Crystal record: Na2H2NCl (Pm)

This crystal was derived from Na2H2PCl (Pm; itself made from NaOH by substitution) by replacing P by N.

Quantum ESPRESSO relaxed the cell in PBE, with GBRV 1.5 ultrasoft PBE pseudopotentials, cutoffs of 40 Ry for the orbitals and 320 Ry for the density, and Gaussian smearing of 0.1 eV. A copy was also relaxed with the machine-learned potential PET-OMat-S.

Computing times, on virtual CPUs of a shared server
Method | k-points | One run
PBE (Quantum ESPRESSO) | 9×10×5 | 2.9 min on 2 CPUs
PET-OMat-S | n/a | under 1 s on 1 CPU
One run is the wall time to compute the 6-atom cell from scratch, at fixed geometry with those k-points, plus any analysis of its bands, orbitals and charges, which differs between methods.

A machine-learned potential finds that this structure, once disturbed, distorts and gains at least 276 meV per atom.

Method | Band gap (eV) | Formation energy (eV/atom) | Volume per atom (Å³)
PBE | 1.83 | −0.516 | 14.10
PET-OMat-S | n/a | −0.584 | 14.02

In PBE the gap is nearly direct; the valence edge is mainly N p; the conduction edge is mainly Na s and N s. Local-orbital PBE in the program CP2K has no result, as it failed a test of convergence.

At 0 K, PET-OMat-S finds it unstable, with imaginary vibration at the zone centre (down to 2478i cm⁻¹).

The crystal is monoclinic, Pm (No. 6), with a = 3.960 Å, b = 3.009 Å, c = 7.175 Å, β = 98.2°. Its sites are H 1a (0.053, 0, 0.480), 1b (0.828, 1/2, 0.364); Na 1a (0.712, 0, 0.708), 1b (0.304, 1/2, 0.228); N 1a (0.851, 0, 0.369); Cl 1b (0.254, 1/2, 0.851).